Relaxed structures: Mg3CdO4

Hydrostatic pressure was applied to Mg3CdO4. The atoms and the lattice relaxed at each pressure.

Mg3CdO4 (Cm), at 2 GPa, relaxed in PBEsol (VASP):
{"group": "Cm", "cell": {"a": 10.676, "b": 3.558, "c": 10.721, "beta": 108.68}, "sites": [["Cd", "2a", 0.0224, 0.5, 0.1538], ["Cd", "2a", 0.2615, 0.5, 0.8807], ["Mg", "2a", 0.0172, 0, 0.6379], ["Mg", "2a", 0.2283, 0.5, 0.5997], ["Mg", "2a", 0.2313, 0, 0.1093], ["Mg", "2a", 0.277, 0, 0.4058], ["Mg", "2a", 0.478, 0, 0.8497], ["Mg", "2a", 0.4812, 0.5, 0.3604], ["O", "2a", 0.0879, 0.5, 0.7077], ["O", "2a", 0.12, 0, 0.25], ["O", "2a", 0.1447, 0.5, 0.0197], ["O", "2a", 0.1479, 0, 0.5226], ["O", "2a", 0.3547, 0.5, 0.4808], ["O", "2a", 0.3551, 0, 0.9789], ["O", "2a", 0.3912, 0, 0.2823], ["O", "2a", 0.4016, 0.5, 0.7607]]}

Mg3CdO4 (Cm), at 4 GPa, relaxed in PBEsol (VASP):
{"group": "Cm", "cell": {"a": 10.629, "b": 3.538, "c": 10.675, "beta": 108.66}, "sites": [["Cd", "2a", 0.0223, 0.5, 0.1538], ["Cd", "2a", 0.2611, 0.5, 0.8802], ["Mg", "2a", 0.0171, 0, 0.6376], ["Mg", "2a", 0.2285, 0.5, 0.5998], ["Mg", "2a", 0.2314, 0, 0.1094], ["Mg", "2a", 0.2771, 0, 0.4061], ["Mg", "2a", 0.4781, 0, 0.8499], ["Mg", "2a", 0.4813, 0.5, 0.3605], ["O", "2a", 0.0876, 0.5, 0.7073], ["O", "2a", 0.1203, 0, 0.2503], ["O", "2a", 0.1446, 0.5, 0.0196], ["O", "2a", 0.1479, 0, 0.5226], ["O", "2a", 0.3548, 0.5, 0.4808], ["O", "2a", 0.3551, 0, 0.979], ["O", "2a", 0.3911, 0, 0.2824], ["O", "2a", 0.4016, 0.5, 0.7606]]}

Mg3CdO4 (Cm), at 6 GPa, relaxed in PBEsol (VASP):
{"group": "Cm", "cell": {"a": 10.584, "b": 3.518, "c": 10.632, "beta": 108.63}, "sites": [["Cd", "2a", 0.0222, 0.5, 0.1538], ["Cd", "2a", 0.2607, 0.5, 0.8797], ["Mg", "2a", 0.0171, 0, 0.6374], ["Mg", "2a", 0.2286, 0.5, 0.5999], ["Mg", "2a", 0.2314, 0, 0.1095], ["Mg", "2a", 0.2773, 0, 0.4063], ["Mg", "2a", 0.4781, 0, 0.85], ["Mg", "2a", 0.4815, 0.5, 0.3605], ["O", "2a", 0.0873, 0.5, 0.7071], ["O", "2a", 0.1207, 0, 0.2507], ["O", "2a", 0.1445, 0.5, 0.0195], ["O", "2a", 0.1479, 0, 0.5226], ["O", "2a", 0.3549, 0.5, 0.4809], ["O", "2a", 0.3552, 0, 0.9791], ["O", "2a", 0.391, 0, 0.2825], ["O", "2a", 0.4017, 0.5, 0.7604]]}
